Crystal record: CsMnZn3F9 (P-6c2)

The starting structure is that of RbBe3ZnF9 (P-6c2), with Zn replaced by Mn, Be replaced by Zn, and Rb replaced by Cs.

VASP relaxed the atoms and the lattice in PBE+U, with PBE PAW potentials (F, Mn_pv, Zn, Cs_sv), a 520 eV cutoff, Gaussian smearing of 0.05 eV, U = 3.9 eV on Mn d and 4×4×2 k-points along the computed cell's own vectors. r2SCAN was run once at that geometry, with no U, from the same starting spins. The spins are collinear and spin–orbit coupling is left out, so no moment has an orbital part. An atom's moment is the part within a sphere round it, so the atoms' moments needn't add up to the cell's. In a test, such moments on V to Ni lay typically 0.2 to 0.4 μB from measured ordered moments. In a test, a search of spin orders like the one below ended with antiparallel spins for three in four known antiferromagnets, and with parallel ones for seven in eight ferromagnets.

Computing times, on virtual CPUs of a shared server
Method | k-points | Work | Runs | Total CPU time
PBE+U (VASP) | 4×4×2 | 1 cell of 28 atoms, relaxed | 3 | 2.1 h
r2SCAN (VASP) | 4×4×2 | 1 cell of 28 atoms, fixed geometry | 1 | 96 min
A total includes any relaxation, mostly from another method's geometry, and further runs for band edges, spin states, other properties or references, whose cells and meshes can differ.

The PBE+U formation energy is against the pure elements, each relaxed by the same method but with no U on Mn. It includes the fitted corrections of Wang et al. (2021) that the Materials Project uses: −0.462 eV for each F and −1.668 eV for each Mn. In a test on known compounds, such values lay typically 0.05 eV per atom from measured enthalpies, and over 0.18 in one case of ten. It doesn't show whether the crystal is stable against other compounds.

The crystal is hexagonal (P-6c2). Its 28-atom cell in fractional coordinates:
a, b, c = 7.555, 7.555, 11.43 Å; α, β, γ = 90°, 90°, 120°
F 0.4267 0.3122 0.6093
F 0.8854 0.5733 0.6093
F 0.6878 0.1146 0.6093
F 0.6878 0.5733 0.3907
F 0.6005 0.8619 0.25
F 0.2614 0.3995 0.25
F 0.1381 0.7386 0.25
F 0.1381 0.3995 0.75
F 0.2614 0.8619 0.75
F 0.6005 0.7386 0.75
F 0.6878 0.5733 0.1093
F 0.8854 0.3122 0.3907
F 0.4267 0.1146 0.3907
F 0.4267 0.1146 0.1093
F 0.8854 0.3122 0.1093
F 0.4267 0.3122 0.8907
F 0.8854 0.5733 0.8907
F 0.6878 0.1146 0.8907
Mn 0.6667 0.3333 0.5
Mn 0.6667 0.3333 0
Zn 0.5546 0.5804 0.25
Zn 0.5546 0.9743 0.75
Zn 0.0257 0.5804 0.75
Zn 0.4196 0.4454 0.75
Zn 0.4196 0.9743 0.25
Zn 0.0257 0.4454 0.25
Cs 0 0 0.5
Cs 0 0 0

Spin moments in μB, in the same order of atoms:
PBE+U: 0.02 0.02 0.02 0.02 0.00 0.00 0.00 0.00 0.00 0.00 0.02 0.02 0.02 0.02 0.02 0.02 0.02 0.02 4.68 4.68 0.01 0.01 0.01 0.01 0.01 0.01 0.00 0.00
r2SCAN: 0.02 0.02 0.02 0.02 0.00 0.00 0.00 0.00 0.00 0.00 0.02 0.02 0.02 0.02 0.02 0.02 0.02 0.02 4.63 4.63 0.01 0.01 0.01 0.01 0.01 0.01 0.00 0.00

Property | Method and value
Net spin moment of the 28-atom cell | PBE+U gives 10.00 μB, r2SCAN gives 9.99 μB
Formation energy | PBE+U gives −2.730 eV/atom
Volume | PBE+U gives 20.18 Å³ per atom

In PBE+U the state given has parallel spins, and a gap at the computed k-points. Its spins started with sizes of 5 μB on Mn. The crystal was first relaxed from a start with parallel spins, and one other pattern of signs was then tried at that geometry. The first state is the one given. The other had antiparallel spins that cancel, and lay within 1 meV per atom of Mn of it, above or below. So small a difference leaves the true order open. The relaxation kept the symmetry of the atoms and their starting spins. Any distortions of under 0.02 Å were then averaged out.